Monoclinic Ca2Pt2GaSn3 from first principles

The starting structure is a calculated one from the Open Quantum Materials Database.

How was it computed?
Structure relaxed by r2SCAN in our DFT code. Relaxed separately: PBEsol (our DFT code) and the machine-learned potential PET-OMAD-S.

Computing times, on virtual CPUs of a shared AMD EPYC server
Method | k-points | One run
r2SCAN (our DFT code) | 9×9×5 | 3.8 min on 1 CPU
r2SCAN (VASP) | 9×9×5 | not given
PBEsol (our DFT code) | 9×9×5 | 2.2 min on 1 CPU
v2-sregTM (VASP) | 9×9×5 | not given
r2SCAN+SOC (our DFT code) | 9×9×5 | 2.6 min on 4 CPUs
HISS+SOC (our DFT code) | 7×7×4 | 6.4 min on 16 CPUs
HSE06 (our DFT code) | 7×7×4 | 1.8 min on 6 CPUs
PET-OMAD-S | n/a | under 1 s on 1 CPU
One run is the wall time to compute the 8-atom cell from scratch, at fixed geometry with those k-points, plus any analysis of its bands, orbitals and charges, which differs between methods.

The density of states is a broadened average over interpolated bands, and can be 20% or more from the value at the Fermi level itself. The k-mesh alone can make changes of about 3% in the density of states, so its trend here is hardly resolved.

Where are the atoms?
data_Ca2Pt2GaSn3
_symmetry_space_group_name_H-M 'Cm'
_symmetry_Int_Tables_number 8
_cell_length_a 10.823
_cell_length_b 4.384
_cell_length_c 7.379
_cell_angle_alpha 90
_cell_angle_beta 90.16
_cell_angle_gamma 90
loop_
_atom_site_label
_atom_site_fract_x
_atom_site_fract_y
_atom_site_fract_z
Ca1 0.9987 0 0.0011
Ca2 0.1422 0 0.5248
Ga1 0.7222 0 0.8037
Sn1 0.4246 0 0.2977
Sn2 0.4335 0 0.7081
Sn3 0.7055 0 0.201
Pt1 0.2727 0 0.9918
Pt2 0.8569 0 0.5065

What does the calculation predict?
Property | Method and value
Formation energy (eV/atom) | r2SCAN gives −0.795, PBEsol gives −0.784, PET-OMAD-S gives −0.787
Volume per atom (Å³) | r2SCAN gives 21.88, PBEsol gives 21.40, PET-OMAD-S gives 21.36
Bulk modulus (GPa) | PET-OMAD-S gives 71
Density of states at E_F (states/eV per atom) | r2SCAN gives 0.30, PBEsol gives 0.32

It has no band gap in r2SCAN. It has none in HISS+SOC or HSE06 either.

What is known of its stability?
At 0 K, PET-OMAD-S finds no imaginary vibration in a supercell of 64 atoms.